Relaxed structures: ZnSiN2

The crystal structure of ZnSiN2 at 5 GPa was changed from R3m to P21/c, Pna21 or P3m1. The composition was held, and the atoms and the lattice relaxed at 5 GPa within each structure's symmetry.

ZnSiN2 (R3m), at 5 GPa, relaxed in LDA (SIESTA):
{"group": "R3m", "cell": {"a": 3.009, "c": 15.241}, "sites": [["N", "3a", 0, 0, 0.1139], ["N", "3a", 0, 0, 0.6317], ["Si", "3a", 0, 0, 0.0063], ["Zn", "3a", 0, 0, 0.4982]]}

ZnSiN2 (P21/c), at 5 GPa, relaxed in r2SCAN (our DFT code):
{"group": "P2_1/c", "cell": {"a": 5.245, "b": 6.168, "c": 5.223, "beta": 92.53}, "sites": [["N", "4e", 0.1797, 0.1155, 0.9351], ["N", "4e", 0.2762, 0.6569, 0.8936], ["Si", "4e", 0.1569, 0.6369, 0.581], ["Zn", "4e", 0.3311, 0.1281, 0.599]]}

ZnSiN2 (P21/c), at 5 GPa, relaxed in PBEsol (VASP):
{"group": "P2_1/c", "cell": {"a": 5.245, "b": 6.164, "c": 5.23, "beta": 92.45}, "sites": [["N", "4e", 0.18, 0.116, 0.9337], ["N", "4e", 0.2781, 0.6558, 0.8947], ["Si", "4e", 0.158, 0.637, 0.5819], ["Zn", "4e", 0.3306, 0.1284, 0.5983]]}

ZnSiN2 (P21/c), at 5 GPa, relaxed in LDA (SIESTA):
{"group": "P2_1/c", "cell": {"a": 5.189, "b": 6.12, "c": 5.202, "beta": 92.41}, "sites": [["N", "4e", 0.1804, 0.1163, 0.9334], ["N", "4e", 0.2796, 0.6548, 0.8962], ["Si", "4e", 0.1599, 0.6369, 0.583], ["Zn", "4e", 0.329, 0.1287, 0.5986]]}

ZnSiN2 (P3m1), at 5 GPa, relaxed in r2SCAN (our DFT code):
{"group": "P3m1", "cell": {"a": 3.015, "c": 5.177}, "sites": [["N", "1a", 0, 0, 0.1016], ["N", "1b", "1/3", "2/3", 0.6606], ["Si", "1b", "1/3", "2/3", 0.9768], ["Zn", "1a", 0, 0, 0.501]]}

ZnSiN2 (P3m1), at 5 GPa, relaxed in PBEsol (VASP):
{"group": "P3m1", "cell": {"a": 3.016, "c": 5.172}, "sites": [["N", "1a", 0, 0, 0.1035], ["N", "1b", "1/3", "2/3", 0.659], ["Si", "1b", "1/3", "2/3", 0.9774], ["Zn", "1a", 0, 0, 0.5001]]}

ZnSiN2 (P3m1), at 5 GPa, relaxed in LDA (SIESTA):
{"group": "P3m1", "cell": {"a": 2.994, "c": 5.122}, "sites": [["N", "1a", 0, 0, 0.1044], ["N", "1b", "1/3", "2/3", 0.6579], ["Si", "1b", "1/3", "2/3", 0.9779], ["Zn", "1a", 0, 0, 0.4998]]}
